Relaxed structures: Ge3Sn2SiN8

One point defect at a time was put into Ge3Sn2SiN8: Ge vacancy (site 3 of 3); H interstitial. The perfect cell has 28 atoms. Its lattice was held, and the atoms relaxed.

A neutral Ge vacancy (site 3 of 3) in Ge3Sn2SiN8 (Pm), 28-atom cell, spin-polarized, relaxed in PBEsol (VASP):
27
Lattice="0 -6.3083 0 8.3838 0 -0.0466 4.1518 3.1542 7.0375" pbc="T T T"
N 5.158 -3.014 0.258
N 5.158 -0.14 0.258
Ge 5.624 -1.577 1.315
Sn 2.594 -4.731 1.59
Sn 2.434 -1.577 1.599
N 7.322 -4.731 1.967
N 7.28 -1.577 2.126
N 1.447 -3.188 2.229
N 1.447 0.034 2.229
N 4.471 -4.731 2.429
N 4.247 -1.577 2.547
Ge 8.048 -3.193 2.714
Ge 8.048 0.039 2.714
Ge 4.563 1.577 4.279
Ge 4.514 -1.577 4.365
N 8.213 -3.142 4.555
N 8.213 -0.012 4.555
N 5.402 -3.157 4.814
N 5.402 0.003 4.814
N 11.235 1.577 4.888
N 11.248 -1.577 5.096
Sn 10.082 -3.167 5.396
Sn 10.082 0.012 5.396
Si 6.913 -3.134 5.694
Si 6.913 -0.021 5.694
N 6.851 -1.577 6.564
N 6.906 1.577 6.573

A neutral H interstitial in Ge3Sn2SiN8 (Pm), 28-atom cell, relaxed in PBEsol (VASP):
29
Lattice="0 -6.3083 0 8.3838 0 -0.0466 4.1518 3.1542 7.0375" pbc="T T T"
N 5.872 -3.155 0.351
N 5.825 -0.001 0.35
H 8.787 -3.153 0.892
Ge 5.698 -4.739 1.308
Ge 5.698 -1.57 1.308
Sn 2.376 -1.622 1.75
Sn 2.377 -4.684 1.751
N 9.262 -3.153 1.821
N 9.647 0.001 2.169
N 4.291 -4.775 2.446
N 4.29 -1.541 2.446
N 7.052 -4.763 2.545
N 7.051 -1.544 2.546
Ge 7.984 0.001 2.948
Ge 7.798 -3.153 3.022
Ge 4.578 -1.571 4.257
Ge 4.578 1.571 4.257
N 11.141 -1.588 4.632
N 11.142 1.589 4.633
N 8.222 -3.154 4.773
N 8.202 0 4.763
N 5.386 -3.154 4.854
N 5.332 0 4.944
Sn 10.135 0 5.344
Sn 10.154 -3.154 5.387
Si 6.844 0 5.844
Si 6.84 -3.154 5.852
N 6.848 -1.583 6.71
N 6.849 1.583 6.71
